Hexagonal NaMg5 from first principles

NaMg5 was modelled from Na (P63/mmc) by replacing 83.3% of the Na by Mg in an ordered pattern.

Method
Structure relaxed by PBEsol in the program VASP. Relaxed separately: the machine-learned potential PET-OMAD-S.

Computing times, on virtual CPUs of a shared server
Method | k-points | One run
PBEsol (VASP) | 6×7×7 | 35 s on 1 CPU
r2SCAN (VASP) | 6×7×7 | 4.3 min on 1 CPU
PET-OMAD-S | n/a | under 1 s on 1 CPU
One run is the wall time to compute the 6-atom cell from scratch, at fixed geometry with those k-points, plus any analysis of its bands, orbitals and charges, which differs between methods.

PBEsol: This metal's shear constants change too much with the k-mesh or smearing to give. The thermal expansion is from quasi-harmonic theory to first order, for the perfect crystal. Against 85 measured crystals, PBEsol's mean coefficient was typically 8% off in insulators and 12% in metals, mostly too low, and one time in ten a quarter off or more. The phonons were computed in supercells, with k-meshes of their own and a smearing of 0.3 eV. The learned potential's expansion is only a rough guide: typically 10% off PBEsol's, and at times a third or more. A metal's electrons add a small part, which the learned potential leaves out. The heat capacity is that of harmonic phonons and any free electrons at the static lattice, with the work of expansion. Against 97 measured crystals, PBEsol's heat capacity was typically 1.5% off, and one time in ten 5% or more.

Properties
Property | Method and value
Formation energy (eV/atom) | PBEsol gives 0.057, PET-OMAD-S gives 0.052
Volume per atom (Å³) | PBEsol gives 23.84, PET-OMAD-S gives 23.73
Mean linear thermal expansion coefficient at 300 K (10⁻⁶/K) | PBEsol gives 26.8, PET-OMAD-S gives 25.6
Heat capacity at constant pressure at 300 K (J/(K·mol of atoms)) | PBEsol gives 24.8, PET-OMAD-S gives 24.4

It has no band gap in PBEsol, and the states at the Fermi level are mainly Mg p and Mg s.

Stability
At 0 K, PBEsol finds no imaginary vibration at the zone centre. In PBEsol it is unstable against its elements.

Structure
data_NaMg5
_symmetry_space_group_name_H-M 'P-62m'
_symmetry_Int_Tables_number 189
_cell_length_a 5.621
_cell_length_b 5.621
_cell_length_c 5.227
_cell_angle_alpha 90
_cell_angle_beta 90
_cell_angle_gamma 120
loop_
_atom_site_label
_atom_site_fract_x
_atom_site_fract_y
_atom_site_fract_z
Mg1 0 0.6542 0
Na1 0 0 0.5
Mg2 0.3333 0.6667 0.5